Relaxed structures: TiSSe

Sheets with different numbers of (0001) layers were taken from layered TiSSe, stacked as in the bulk. Indices refer to the conventional cell of the ordered crystal (R3m). Each sheet stands free in vacuum, and its atoms and in-plane lattice relaxed.

TiSSe (R3m), relaxed in PBE+D3(BJ) (GPAW):
{"group": "R3m", "cell": {"a": 3.376, "c": 17.948}, "sites": [["S", "3a", 0, 0, 0.249], ["Se", "3a", 0, 0, 0.4225], ["Ti", "3a", 0, 0, 0.6622]]}

A sheet of TiSSe (R3m), 1 layer, relaxed in PBE+D3(BJ) (GPAW):
3
Lattice="3.3768 0 0 -1.6884 2.9244 0 0 0 16.1132" pbc="T T F"
Se 1.688 0.975 6.487
Ti 0 1.95 8.192
S 1.688 0.975 9.617

A sheet of TiSSe (R3m), 2 layers, relaxed in PBE+D3(BJ) (GPAW):
6
Lattice="3.3736 0 0 -1.6868 2.9216 0 0 0 22.1176" pbc="T T F"
Se 1.687 0.974 6.437
Ti 0 1.948 8.14
S 1.687 0.974 9.565
Se 0 1.948 12.546
Ti 0 0 14.244
S 0 1.948 15.674

A sheet of TiSSe (R3m), 3 layers, relaxed in PBE+D3(BJ) (GPAW):
9
Lattice="3.3726 0 0 -1.6863 2.9207 0 0 0 28.1221" pbc="T T F"
Se 1.686 0.974 6.397
Ti 0 1.947 8.1
S 1.686 0.974 9.526
Se 0 1.947 12.498
Ti 0 0 14.192
S 0 1.947 15.621
Se 0 0 18.59
Ti 1.686 0.974 20.288
S 0 0 21.718

A sheet of TiSSe (R3m), 5 layers, relaxed in PBE+D3(BJ) (GPAW):
15
Lattice="3.3726 0 0 -1.6863 2.9208 0 0 0 40.131" pbc="T T F"
Se 1.686 0.974 6.354
Ti 0 1.947 8.055
S 1.686 0.974 9.482
Se 0 1.947 12.443
Ti 0 0 14.134
S 0 1.947 15.566
Se 0 0 18.504
Ti 1.686 0.974 20.193
S 0 0 21.625
Se 1.686 0.974 24.562
Ti 0 1.947 26.254
S 1.686 0.974 27.684
Se 0 1.947 30.644
Ti 0 0 32.342
S 0 1.947 33.772
